Relaxed structures from a DFT study of Gd on Si's site in Si2CN4 (Aea2)

They can include metastable forms and reference structures, such as a clean host or a free molecule. Learned potentials proposed many of the starting structures, and made any amorphous part.

A periodic cell (C12GdN48Si23, charge +1, net moment 2 μB), relaxed in HSE06:
84
Lattice="10.9346 0 0 5.4673 -6.963 -7.2743 5.4673 6.963 -7.2743" pbc="T T T"
C 16.386 0.037 -14.352
C 10.781 -0.389 -13.451
N 10.759 0.587 -12.761
N 13.785 -1.155 -11.886
N 19.197 -1.214 -11.893
C 13.707 0.044 -11.853
C 19.035 -0.022 -11.903
N 18.839 1.161 -11.871
N 13.627 1.239 -11.785
Si 7.7 -4.131 -9.783
Si 15.842 -2.683 -9.774
Si 13.16 -4.118 -9.738
Si 10.425 -2.775 -9.743
Si 11.489 2.848 -9.714
Si 16.96 2.888 -9.739
Si 8.759 4.156 -9.73
Si 14.224 4.193 -9.708
N 10.729 -1.14 -9.481
C 10.915 0.047 -9.488
N 16.646 1.241 -9.475
N 16.235 -1.115 -9.357
C 16.447 0.069 -9.445
N 11.094 1.232 -9.426
N 17.105 -3.655 -9.114
N 11.65 -3.74 -8.989
N 8.918 -3.233 -8.988
N 14.368 -3.122 -8.998
N 13.002 3.219 -8.972
N 7.524 3.252 -8.966
N 10.27 3.848 -8.98
N 15.735 3.807 -8.976
Gd 6.011 -5.178 -7.333
Si 11.48 -4.119 -7.316
Si 8.736 -2.853 -7.291
Si 14.177 -2.771 -7.321
Si 7.697 2.798 -7.306
Si 13.151 2.853 -7.303
Si 15.915 4.125 -7.301
Si 10.407 4.182 -7.295
N 11.091 -5.74 -7.08
N 8.319 -1.221 -7.097
C 8.216 -0.026 -7.129
C 13.684 0.034 -7.073
N 8.112 1.171 -7.123
N 5.428 5.748 -7.093
N 13.89 -1.15 -7.049
N 13.48 1.21 -7.043
N 10.729 5.818 -7.032
N 13.009 -3.779 -6.556
N 10.294 -3.122 -6.567
N 6.169 3.102 -6.559
N 11.638 3.226 -6.555
N 8.889 3.801 -6.561
N 14.39 3.791 -6.565
N 7.615 -3.872 -6.516
N 15.627 -3.34 -6.51
Si 13.141 -4.15 -4.868
Si 4.968 -2.842 -4.858
Si 10.433 -2.747 -4.891
Si 6.013 2.798 -4.875
Si 11.466 2.866 -4.885
Si 8.719 4.189 -4.897
Si 14.217 4.152 -4.9
Si 7.746 -4.098 -4.835
N 5.315 -1.197 -4.802
N 10.816 -1.114 -4.658
C 5.481 -0.011 -4.703
C 10.909 0.078 -4.65
N 5.636 1.17 -4.559
N 11.001 1.274 -4.571
N 13.047 3.091 -4.188
N 10.265 3.897 -4.161
N 6.214 -3.735 -4.104
N 11.648 -3.708 -4.13
N 3.453 -3.207 -4.113
N 8.934 -3.088 -4.11
N 7.534 3.178 -4.141
N 4.804 3.809 -4.145
N 2.917 -1.105 -2.304
N 8.387 -1.138 -2.155
C 2.574 0.02 -2.169
C 8.249 0.049 -2.172
N 8.143 1.248 -2.119
N 2.171 1.173 -1.951

A periodic cell (C12GdN48Si23, charge +1), relaxed in DD-RSH-CAM:
84
Lattice="10.9346 0 0 5.4673 -6.963 -7.2743 5.4673 6.963 -7.2743" pbc="T T T"
C 16.393 0.008 -14.363
C 10.836 -0.364 -13.472
N 10.882 0.624 -12.825
N 13.767 -1.167 -11.98
C 13.714 0.02 -11.952
N 19.31 -1.176 -11.898
C 19.092 -0.001 -11.915
N 13.675 1.218 -11.907
N 18.853 1.169 -11.904
Si 15.889 -2.694 -9.755
Si 7.648 -4.074 -9.741
Si 13.203 -4.115 -9.702
Si 10.451 -2.804 -9.727
Si 11.484 2.832 -9.69
Si 16.938 2.898 -9.715
Si 8.746 4.177 -9.697
Si 14.213 4.195 -9.695
N 10.747 -1.159 -9.473
N 16.102 -1.042 -9.541
C 10.954 0.018 -9.498
C 16.363 0.116 -9.528
N 11.161 1.192 -9.46
N 16.613 1.277 -9.465
N 17.117 -3.608 -9.107
N 11.681 -3.759 -8.964
N 8.952 -3.24 -8.975
N 14.396 -3.124 -8.953
N 10.249 3.801 -8.955
N 15.716 3.83 -8.953
N 12.985 3.246 -8.946
N 7.504 3.276 -8.943
Gd 5.743 -5.21 -7.62
Si 11.491 -4.152 -7.301
Si 8.775 -2.822 -7.323
Si 14.147 -2.739 -7.302
Si 7.677 2.794 -7.3
Si 13.148 2.864 -7.28
Si 15.904 4.134 -7.276
Si 10.403 4.157 -7.277
N 8.025 1.13 -7.158
N 11.154 -5.785 -7.094
C 8.156 -0.05 -7.124
C 13.678 0.053 -7.076
N 13.467 1.217 -7.076
N 5.367 5.766 -7.111
N 8.279 -1.244 -7.049
N 13.893 -1.123 -7.024
N 10.686 5.806 -7.049
N 7.606 -3.888 -6.521
N 12.995 -3.755 -6.527
N 15.601 -3.293 -6.465
N 10.262 -3.197 -6.542
N 6.176 3.134 -6.529
N 11.645 3.235 -6.529
N 8.9 3.736 -6.541
N 14.392 3.777 -6.533
Si 10.416 -2.765 -4.875
Si 6.027 2.8 -4.854
Si 11.471 2.866 -4.857
Si 8.728 4.159 -4.887
Si 14.231 4.155 -4.872
Si 7.727 -4.143 -4.784
Si 13.134 -4.139 -4.844
Si 4.954 -2.823 -4.808
N 5.322 -1.191 -4.768
N 10.745 -1.119 -4.723
C 5.505 -0.013 -4.686
C 10.911 0.061 -4.687
N 5.691 1.157 -4.573
N 11.07 1.239 -4.598
N 13.036 3.146 -4.156
N 6.21 -3.733 -4.081
N 11.649 -3.683 -4.104
N 3.447 -3.203 -4.077
N 8.922 -3.134 -4.087
N 7.538 3.181 -4.101
N 4.813 3.782 -4.12
N 10.247 3.863 -4.149
N 2.947 -1.08 -2.269
N 8.359 -1.121 -2.226
C 8.293 0.061 -2.185
C 2.598 0.039 -2.131
N 8.282 1.263 -2.072
N 2.19 1.182 -1.928

A periodic cell (C12GdN48Si23, charge +3), relaxed in r2SCAN:
84
Lattice="10.9346 0 0 5.4673 -6.963 -7.2743 5.4673 6.963 -7.2743" pbc="T T T"
C 16.389 -0.071 -14.429
C 10.647 0.037 -13.851
N 13.682 1.205 -12.337
C 13.697 0.01 -12.11
N 13.71 -1.169 -11.88
N 18.836 1.176 -11.859
N 19.368 -1.181 -11.759
C 19.111 0 -11.834
N 15.753 -3.027 -11.374
N 11.741 3.016 -11.193
Si 13.221 -4.224 -9.81
Si 8.863 4.147 -9.764
Si 7.658 -4.167 -9.694
Si 10.442 -2.814 -9.689
Si 15.928 -2.665 -9.673
Si 16.994 2.93 -9.702
Si 14.232 4.062 -9.617
N 16.575 1.316 -9.462
Si 11.542 2.729 -9.534
N 10.667 -1.202 -9.386
C 16.338 0.137 -9.422
N 16.064 -1.038 -9.32
C 10.919 -0.028 -9.315
N 11.167 1.137 -9.163
N 17.1 -3.716 -9.075
N 14.429 -3.302 -8.971
N 7.588 3.283 -8.983
N 8.975 -3.357 -8.915
N 10.325 3.777 -8.923
N 15.784 3.913 -8.928
N 11.85 -3.569 -8.816
N 13.071 3.089 -8.832
Si 13.327 -2.744 -7.781
N 10.936 -5.838 -7.357
N 13.351 -1.163 -7.384
Si 8.724 -2.729 -7.336
Si 7.712 2.898 -7.306
Si 11.35 -4.252 -7.217
N 8.445 -1.11 -7.199
C 8.245 0.081 -7.155
Si 10.464 4.098 -7.235
Si 15.915 4.235 -7.237
C 13.473 0.019 -7.131
N 8.068 1.262 -7.067
Si 13.208 2.8 -7.146
N 5.39 5.877 -7.063
N 10.908 5.712 -6.958
N 13.612 1.168 -6.819
N 12.893 -3.827 -6.535
N 10.138 -3.255 -6.482
N 11.643 3.092 -6.462
N 6.195 3.224 -6.544
N 8.929 3.826 -6.524
N 14.407 3.837 -6.479
N 5.037 -5.731 -6.417
N 6.108 -2.881 -6.38
N 7.282 -3.34 -6.283
Si 13.195 -4.133 -4.867
Si 6.037 2.797 -4.895
Si 8.766 4.197 -4.863
Si 10.41 -2.788 -4.833
Si 11.476 2.857 -4.763
Si 14.253 4.158 -4.799
Si 7.74 -4.203 -4.73
Si 5.207 -2.904 -4.739
N 10.645 -1.094 -4.726
C 5.594 -0.047 -4.608
N 5.708 1.152 -4.604
N 5.483 -1.251 -4.528
C 10.818 0.081 -4.546
N 3.589 -3.23 -4.198
N 10.945 1.266 -4.238
N 7.568 3.14 -4.153
N 11.713 -3.627 -4.096
N 13.065 3.109 -4.112
N 4.85 3.743 -4.065
N 8.947 -3.224 -4.014
N 3.072 -1.131 -2.327
N 8.224 -1.269 -2.172
C 8.125 -0.088 -2.224
C 2.639 -0.026 -2.196
N 8.195 1.143 -2.164
N 2.118 1.083 -2.009
Gd 10.61 1.341 -1.458
